Relaxed structures: BiTaO4

In BiTaO4, every Ta atom was replaced by V or Sb. Each began in the structure of BiTaO4, and the atoms and the lattice relaxed within its symmetry.

BiVO4 (P-4m2), held on the lattice of BiTaO4, spin-polarized, relaxed in PBE (VASP):
{"group": "P-4m2", "cell": {"a": 3.611, "c": 5.874}, "sites": [["Bi", "1a", 0, 0, 0], ["O", "2g", 0, 0.5, 0.3757], ["O", "2g", 0, 0.5, 0.782], ["V", "1c", 0.5, 0.5, 0.5]]}
